Relaxed structures: MgZn4Se3Te2

The amount of As in MgZn4Se3Te2 was varied, by putting it in place of one Se atom (next to 4 Zn) in cells of 50, 30 and 20 atoms. In each cell the atoms and the lattice relaxed.

MgZn4Se3Te2 (Cm), relaxed in PBEsol:
{"group": "Cm", "cell": {"a": 13.74, "b": 4.155, "c": 10.189, "beta": 119.54}, "sites": [["Mg", "2a", 0.0877, 0.5, 0.4003], ["Se", "2a", 0.1045, 0.5, 0.664], ["Se", "2a", 0.2, 0, 0.0482], ["Se", "2a", 0.4928, 0.5, 0.2408], ["Te", "2a", 0.3037, 0.5, 0.4426], ["Te", "2a", 0.401, 0, 0.8537], ["Zn", "2a", 0.0094, 0, 0.0119], ["Zn", "2a", 0.1941, 0, 0.8039], ["Zn", "2a", 0.2972, 0.5, 0.1812], ["Zn", "2a", 0.4096, 0, 0.6034]]}

MgZn4Se3Te2 (Cm), relaxed in r2SCAN+D4:
{"group": "Cm", "cell": {"a": 13.776, "b": 4.165, "c": 10.205, "beta": 119.6}, "sites": [["Mg", "2a", 0.0878, 0.5, 0.4], ["Se", "2a", 0.104, 0.5, 0.6623], ["Se", "2a", 0.2001, 0, 0.0477], ["Se", "2a", 0.4936, 0.5, 0.2427], ["Te", "2a", 0.3028, 0.5, 0.4424], ["Te", "2a", 0.4013, 0, 0.8543], ["Zn", "2a", 0.0098, 0, 0.013], ["Zn", "2a", 0.1938, 0, 0.8029], ["Zn", "2a", 0.2974, 0.5, 0.1812], ["Zn", "2a", 0.4094, 0, 0.6033]]}

As substituting for Se (next to 4 Zn) in MgZn4Se3Te2 (Cm), 6.67% As, relaxed in r2SCAN:
50
Lattice="5.0266 0 -8.92 -8.8289 0 -8.9382 6.9277 10.3994 0.0091" pbc="T T T"
Te -3.149 2.07 -16.55
Zn -0.534 6.249 -16.102
Se -0.007 4.167 -14.836
Zn 2.382 4.161 -14.325
Zn 2.373 8.32 -14.328
Te -3.87 0 -12.889
Te 3.05 6.239 -12.875
Mg -1.105 0 -12.486
Mg -1.114 4.174 -12.5
Mg -1.119 8.33 -12.486
Se -7.497 0 -11.085
Se -0.6 2.097 -11.102
Se -0.59 6.246 -11.081
Se 6.327 8.302 -11.093
Zn -5.103 0 -10.555
Zn 1.809 2.008 -10.492
Zn -5.112 4.153 -10.547
Zn 1.816 6.246 -10.538
Zn 8.737 8.391 -10.483
As 2.506 0 -9.369
Se -4.425 2.076 -9.352
Se 2.494 4.164 -9.363
Se 2.503 8.323 -9.343
Zn 4.872 0 -9.067
Zn -1.968 2.073 -9.057
Zn 4.94 4.146 -9.035
Zn -1.988 6.253 -9.044
Zn 4.959 8.326 -9.048
Te -1.25 0 -7.616
Te -1.254 4.161 -7.628
Te 5.674 6.239 -7.619
Te -1.248 8.329 -7.621
Zn 1.404 0 -7.23
Zn -5.572 2.083 -7.168
Zn 1.368 4.15 -7.173
Zn 1.356 8.316 -7.159
Se -5.034 0 -5.911
Se 1.883 2.081 -5.897
Se 1.894 6.233 -5.907
Se 8.811 8.318 -5.888
Zn -2.642 0 -5.389
Zn 4.274 2.08 -5.398
Zn 4.283 6.238 -5.396
Te -1.984 2.086 -3.952
Te 4.951 4.161 -3.945
Te 4.944 8.313 -3.943
Mg 0.782 2.069 -3.557
Mg 0.787 6.226 -3.571
Se 1.311 4.153 -2.152
Se 4.396 6.235 -0.434

As substituting for Se (next to 4 Zn) in MgZn4Se3Te2 (Cm), 6.67% As, relaxed in PBEsol:
50
Lattice="4.9914 0 -8.8759 -8.7695 0 -8.8953 6.8804 10.3368 0.0097" pbc="T T T"
Te -3.131 2.056 -16.466
Zn -0.531 6.212 -16.031
Se -0.007 4.142 -14.78
Zn 2.365 4.136 -14.255
Zn 2.354 8.269 -14.256
Te -3.851 0 -12.828
Te 3.018 6.201 -12.812
Mg -1.092 0 -12.427
Mg -1.105 4.151 -12.445
Mg -1.113 8.28 -12.429
Se -7.444 0 -11.017
Se -0.595 2.087 -11.033
Se -0.585 6.209 -11.012
Se 6.285 8.25 -11.023
Zn -5.062 0 -10.504
Zn -5.074 4.126 -10.493
Zn 1.806 6.211 -10.484
Zn 1.799 2.003 -10.441
Zn 8.679 8.334 -10.431
As 2.489 0 -9.325
Se -4.393 2.063 -9.309
Se 2.478 4.139 -9.321
Se 2.488 8.274 -9.3
Zn 4.846 0 -9.014
Zn -1.955 2.06 -9.003
Zn 4.905 4.122 -8.982
Zn -1.975 6.215 -8.991
Zn 4.925 8.277 -8.993
Te -1.24 0 -7.572
Te -1.245 4.136 -7.587
Te 5.636 6.201 -7.577
Te -1.242 8.281 -7.581
Zn 1.392 0 -7.197
Zn -5.535 2.071 -7.14
Zn 1.358 4.125 -7.145
Zn 1.345 8.266 -7.131
Se -5.001 0 -5.899
Se 1.869 2.068 -5.882
Se 1.882 6.195 -5.895
Se 8.75 8.269 -5.873
Zn -2.626 0 -5.362
Zn 4.243 2.068 -5.371
Zn 4.254 6.201 -5.37
Te -1.984 2.075 -3.931
Te 4.907 4.135 -3.926
Te 4.897 8.262 -3.922
Mg 0.784 6.186 -3.559
Mg 0.776 2.057 -3.543
Se 1.304 4.128 -2.126
Se 4.367 6.197 -0.436

As substituting for Se (next to 4 Zn) in MgZn4Se3Te2 (Cm), 6.67% As, relaxed in r2SCAN+D4:
50
Lattice="5.0092 0 -8.8833 -8.7925 0 -8.8981 6.9009 10.361 0.0074" pbc="T T T"
Te -3.133 2.062 -16.48
Zn -0.529 6.226 -16.033
Se -0.004 4.151 -14.774
Zn 2.377 4.146 -14.264
Zn 2.368 8.29 -14.267
Te -3.849 0 -12.832
Te 3.043 6.216 -12.819
Mg -1.095 0 -12.433
Mg -1.106 4.159 -12.448
Mg -1.111 8.3 -12.435
Se -0.595 2.09 -11.055
Se -7.464 0 -11.038
Se -0.586 6.224 -11.035
Se 6.305 8.271 -11.048
Zn -5.078 0 -10.508
Zn -5.09 4.137 -10.5
Zn 1.811 6.224 -10.492
Zn 1.804 2.005 -10.446
Zn 8.705 8.356 -10.439
As 2.5 0 -9.331
Se -4.406 2.069 -9.31
Se 2.486 4.149 -9.324
Se 2.495 8.292 -9.303
Zn 4.858 0 -9.033
Zn -1.959 2.066 -9.018
Zn 4.922 4.13 -8.999
Zn -1.979 6.231 -9.007
Zn 4.942 8.295 -9.011
Te -1.244 0 -7.583
Te -1.247 4.146 -7.595
Te 5.654 6.215 -7.588
Te -1.242 8.299 -7.589
Zn 1.396 0 -7.2
Zn -5.549 2.075 -7.135
Zn 1.363 4.135 -7.142
Zn 1.352 8.286 -7.127
Se -5.014 0 -5.885
Se 1.876 2.073 -5.874
Se 1.888 6.21 -5.883
Se 8.777 8.288 -5.867
Zn -2.63 0 -5.364
Zn 4.259 2.071 -5.376
Zn 4.269 6.215 -5.373
Te -1.974 2.079 -3.932
Te 4.934 4.145 -3.928
Te 4.927 8.282 -3.925
Mg 0.785 6.202 -3.557
Mg 0.78 2.061 -3.544
Se 1.306 4.137 -2.144
Se 4.378 6.212 -0.433

As substituting for Se (next to 4 Zn) in MgZn4Se3Te2 (Cm), 11.1% As, relaxed in r2SCAN:
30
Lattice="-6.9418 -6.2143 -0.0148 -6.9418 6.2143 -0.0148 5.0295 0 -8.9247" pbc="T T T"
Te -1.246 -4.151 -7.63
Te -1.263 0 -7.617
Te -1.246 4.151 -7.63
Zn -5.574 -2.082 -7.184
Zn 1.393 0 -7.246
Zn -5.574 2.082 -7.184
Se -5.052 -4.149 -5.914
Se -5.054 0 -5.92
Se -5.052 4.149 -5.914
Zn -2.664 -4.147 -5.428
Zn -2.666 0 -5.404
Zn -2.664 4.147 -5.428
Te -1.995 -2.077 -3.958
Te -8.913 0 -3.976
Te -1.995 2.077 -3.958
Mg -6.167 -4.156 -3.58
Mg -6.146 0 -3.573
Mg -6.167 4.156 -3.58
Se -5.64 -2.086 -2.174
Se -12.541 0 -2.177
Se -5.64 2.086 -2.174
Zn -3.227 -2.006 -1.578
Zn -10.144 0 -1.637
Zn -3.227 2.006 -1.578
Se -9.472 -2.073 -0.449
As -2.517 0 -0.449
Se -9.472 2.073 -0.449
Zn -0.153 0 -0.166
Zn -7.026 -2.075 -0.139
Zn -7.026 2.075 -0.139

As substituting for Se (next to 4 Zn) in MgZn4Se3Te2 (Cm), 11.1% As, relaxed in PBEsol:
30
Lattice="-6.8989 -6.1703 -0.0151 -6.8989 6.1703 -0.0151 4.9979 0 -8.8837" pbc="T T T"
Te -1.238 -4.125 -7.591
Te -1.253 0 -7.574
Te -1.238 4.125 -7.591
Zn -5.541 -2.068 -7.158
Zn 1.383 0 -7.218
Zn -5.541 2.068 -7.158
Se -5.022 -4.122 -5.9
Se -5.025 0 -5.908
Se -5.022 4.122 -5.9
Zn -2.649 -4.119 -5.405
Zn -2.654 0 -5.381
Zn -2.649 4.119 -5.405
Te -8.862 0 -3.959
Te -1.995 -2.064 -3.938
Te -1.995 2.064 -3.938
Mg -6.131 -4.128 -3.569
Mg -6.101 0 -3.559
Mg -6.131 4.128 -3.569
Se -12.456 0 -2.153
Se -5.604 -2.073 -2.148
Se -5.604 2.073 -2.148
Zn -3.206 -1.998 -1.574
Zn -10.073 0 -1.63
Zn -3.206 1.998 -1.574
As -2.498 0 -0.45
Se -9.411 -2.061 -0.45
Se -9.411 2.061 -0.45
Zn -0.144 0 -0.161
Zn -6.984 -2.06 -0.129
Zn -6.984 2.06 -0.129

As substituting for Se (next to 4 Zn) in MgZn4Se3Te2 (Cm), 11.1% As, relaxed in r2SCAN+D4:
30
Lattice="-6.9148 -6.1884 -0.0157 -6.9148 6.1884 -0.0157 5.0087 0 -8.8909" pbc="T T T"
Te -1.242 -4.134 -7.601
Te -1.258 0 -7.589
Te -1.242 4.134 -7.601
Zn -5.554 -2.074 -7.157
Zn 1.387 0 -7.218
Zn -5.554 2.074 -7.157
Se -5.034 -4.133 -5.892
Se -5.036 0 -5.899
Se -5.034 4.133 -5.892
Zn -2.653 -4.131 -5.408
Zn -2.656 0 -5.384
Zn -2.653 4.131 -5.408
Te -8.875 0 -3.961
Te -1.987 -2.069 -3.941
Te -1.987 2.069 -3.941
Mg -6.144 -4.14 -3.569
Mg -6.12 0 -3.561
Mg -6.144 4.14 -3.569
Se -5.619 -2.078 -2.169
Se -12.492 0 -2.171
Se -5.619 2.078 -2.169
Zn -3.216 -2.001 -1.572
Zn -10.105 0 -1.632
Zn -3.216 2.001 -1.572
Se -9.436 -2.065 -0.448
As -2.508 0 -0.449
Se -9.436 2.065 -0.448
Zn -0.151 0 -0.165
Zn -6.999 -2.067 -0.141
Zn -6.999 2.067 -0.141

As substituting for Se (next to 4 Zn) in MgZn4Se3Te2 (Cm), 16.7% As, relaxed in r2SCAN:
20
Lattice="-6.9257 2.0399 -0.0194 0.017 8.2163 0.0015 -1.9198 -2.0594 -9.0199" pbc="T T T"
Te -8.183 2.032 -7.711
Te -8.169 6.155 -7.709
Zn -5.556 2.041 -7.256
Zn -5.494 6.157 -7.304
Se -5.055 4.093 -5.956
Se -5.056 -0.004 -5.947
Zn -2.661 -0.007 -5.476
Zn -2.663 4.103 -5.503
Te -1.984 2.059 -3.998
Te -1.986 6.143 -3.989
Mg -6.141 4.085 -3.616
Mg -6.14 8.211 -3.604
Se -5.6 2.045 -2.181
Se -5.624 6.14 -2.188
Zn -3.183 1.975 -1.619
Zn -3.206 6.224 -1.613
Se -2.526 4.101 -0.439
As -2.501 8.201 -0.414
Zn -0.136 0.002 -0.178
Zn -0.088 4.119 -0.138

As substituting for Se (next to 4 Zn) in MgZn4Se3Te2 (Cm), 16.7% As, relaxed in PBEsol:
20
Lattice="-6.8801 2.0253 -0.0267 0.0164 8.1556 -0.0012 -1.9156 -2.0411 -8.9861" pbc="T T T"
Te -8.137 2.019 -7.685
Te -8.115 6.113 -7.687
Zn -5.467 6.114 -7.283
Zn -5.528 2.028 -7.243
Se -5.027 4.065 -5.954
Se -5.031 -0.001 -5.941
Zn -2.651 -0.007 -5.457
Zn -2.65 4.074 -5.49
Te -1.986 2.048 -3.987
Te -1.988 6.097 -3.977
Mg -6.105 4.053 -3.615
Mg -6.102 8.154 -3.6
Se -5.56 2.033 -2.162
Se -5.588 6.093 -2.172
Zn -3.159 1.966 -1.617
Zn -3.188 6.176 -1.615
Se -2.509 4.073 -0.446
As -2.483 8.144 -0.421
Zn -0.13 -0.001 -0.166
Zn -0.09 4.087 -0.13

As substituting for Se (next to 4 Zn) in MgZn4Se3Te2 (Cm), 16.7% As, relaxed in r2SCAN+D4:
20
Lattice="-6.8971 2.037 -0.0233 0.0114 8.1856 0.0002 -1.9147 -2.0489 -8.9893" pbc="T T T"
Te -8.154 2.031 -7.69
Te -8.138 6.138 -7.689
Zn -5.477 6.138 -7.277
Zn -5.538 2.037 -7.235
Se -5.039 0.001 -5.929
Se -5.039 4.082 -5.94
Zn -2.651 -0.004 -5.457
Zn -2.655 4.09 -5.485
Te -1.978 2.056 -3.984
Te -1.983 6.122 -3.976
Mg -6.12 4.073 -3.609
Mg -6.12 8.185 -3.596
Se -5.58 2.043 -2.178
Se -5.605 6.121 -2.187
Zn -3.173 1.972 -1.613
Zn -3.198 6.203 -1.61
Se -2.519 4.089 -0.441
As -2.498 8.175 -0.417
Zn -0.135 -0.002 -0.174
Zn -0.091 4.102 -0.139
